NiPd3InSn (P3m1)

NiPd3InSn was modelled from NiCu3InBi (P3m1; itself made from Cu2In by substitution) by replacing Cu by Pd, then replacing Bi by Sn.

How was it computed?
Structure relaxed by r2SCAN in the program VASP. Also run on that structure: the hybrid HSE06 (VASP). Relaxed separately: PBEsol (GPAW).

Computing times, on virtual CPUs of a shared Intel Xeon server
Method | k-points | One run
r2SCAN (VASP) | 10×10×7 | not given
r2SCAN (GPAW) | 10×10×7 | 3.7 min on 8 CPUs
PBEsol (GPAW) | 10×10×7 | 2 min on 4 CPUs
SCAN (VASP) | 10×10×7 | not given
OFR2 (VASP) | 10×10×7 | not given
HSE06 (VASP) | 8×8×6 | not given
HSEsol (VASP) | 8×8×6 | not given
RPA@r2SCAN (VASP) | n/a | not given
One run is the wall time to compute the 6-atom cell from scratch, at fixed geometry with those k-points, plus any analysis of its bands, orbitals and charges, which differs between methods. HSE06 (VASP) takes its exact exchange from every second k-point along each axis. HSEsol (VASP) takes its exact exchange from every second k-point along each axis. The RPA's time for a cell covers about twenty starts of its program, on the primitive cell and several k-meshes, which count as one run.

A machine-learned potential finds that this structure, once disturbed, distorts and gains at least 40 meV per atom. The properties listed below are for a state with no moment on Ni. HSE06 tends to make a metal's bands too wide and its moments too large, so a GGA is often nearer to measurement. The density of states is a broadened average over interpolated bands, and can be 20% or more from the value at the Fermi level itself.

Where are the atoms?
{"space_group": "P3m1 (No. 156)", "abc_angstrom": [4.502, 4.502, 5.519], "angles": [90, 90, 120], "sites": [["Ni", "1a", 0, 0, 0.497], ["Pd", "1a", 0, 0, 0.9994], ["Pd", "1c", 0.6667, 0.3333, 0.2473], ["Pd", "1b", 0.3333, 0.6667, 0.7526], ["In", "1c", 0.6667, 0.3333, 0.7412], ["Sn", "1b", 0.3333, 0.6667, 0.2624]]}

What does the calculation predict?
Formation energy (eV/atom): r2SCAN gives −0.362, PBEsol gives −0.391
Volume per atom (Å³): r2SCAN gives 16.15, PBEsol gives 15.78
Density of states at E_F (states/eV per atom): r2SCAN gives 0.46, HSE06 gives 0.33, PBEsol gives 0.47

It has no band gap in r2SCAN, and the states at the Fermi level are mainly Ni d and Pd d. It has none in HSE06 or HSEsol either.

What is known of its stability?
At 0 K, the machine-learned potential MACE-MPA-0 finds almost no stiffness against one strain. The RPA's numerical error is about 5 meV per atom in a crystal with a clear gap and 15 in one without, or at times three times that, so it doesn't resolve smaller differences. Its formation energies count from magnetic elements whose own energies can be 0.1 to 0.2 eV per atom off. In RPA@r2SCAN (VASP), at the r2SCAN geometry, this crystal's formation energy from the elements is −0.434 eV/atom.